Hexagonal Mg3Sc3Pt2 from first principles

Mg3Sc3Pt2 was derived from Mg3Sc3Rh2 (P-62m) by replacing Rh by Pt.

Method
r2SCAN: meta-GGA DFT (our DFT code), gave the structure
HSE06: hybrid DFT (our DFT code), relaxed for itself
PBEsol: plane-wave DFT (our DFT code), relaxed for itself

Computing times, on virtual CPUs of a shared AMD EPYC server
Method | k-points | One run
r2SCAN (our DFT code) | 6×6×12 | 53 s on 1 CPU
PBEsol (our DFT code) | 6×6×12 | 49 s on 1 CPU
MS-PBEl (VASP) | 6×6×12 | not given
r2SCAN+rVV10 (VASP) | 6×6×12 | not given
HSE06 (our DFT code) | 5×5×10 | 57 s on 6 CPUs
One run is the wall time to compute the 8-atom cell from scratch, at fixed geometry with those k-points, plus any analysis of its bands, orbitals and charges, which differs between methods.

The resistivity is only the part that phonons cause in a perfect, ordered crystal, by the Boltzmann equation with harmonic phonons and no thermal expansion. In tests, half of 74 compounds measured 1.1 to 2 times r2SCAN's value, or 1.2 to 2.1 times PBEsol's, in part from their defects. A quarter measured more, carbides often several times as much, and a few about a third less than was computed. Spin-orbit coupling is left out, and can matter with Pt: in tests with Ta, W, Re, Ir and Pt, leaving it out put the resistivity 4 to 36% low. The mean over directions is the inverse of the mean conductivity, and is near a polycrystal's value. HSE06 tends to make a metal's bands too wide and its moments too large, so a GGA is often nearer to measurement.

Structure
The crystal is hexagonal (P-62m). Its primitive cell in extended XYZ format, in Å:
8
Lattice="7.4771 0 0 -3.7386 6.4754 0 0 0 3.3761" pbc="T T T"
Mg 5.735 0 1.688
Mg 0.871 1.508 1.688
Mg -2.868 4.967 1.688
Sc 3.205 0 0
Sc 2.136 3.7 0
Sc -1.602 2.775 0
Pt 0 4.317 1.688
Pt 3.739 2.158 1.688

Properties
Property | r2SCAN | HSE06 | PBEsol
Formation energy (eV/atom) | −0.737 | −0.774 | −0.674
Volume per atom (Å³) | 20.43 | 20.49 | 19.98
Resistivity from phonons at 300 K (mean over directions), in μΩ cm | 36.5 | n/a | 36.8
Bulk modulus (GPa) | n/a | n/a | 84

It has no band gap in r2SCAN. It has none in HSE06 either.

Stability
At 0 K, r2SCAN finds no imaginary vibration in a supercell of 128 atoms.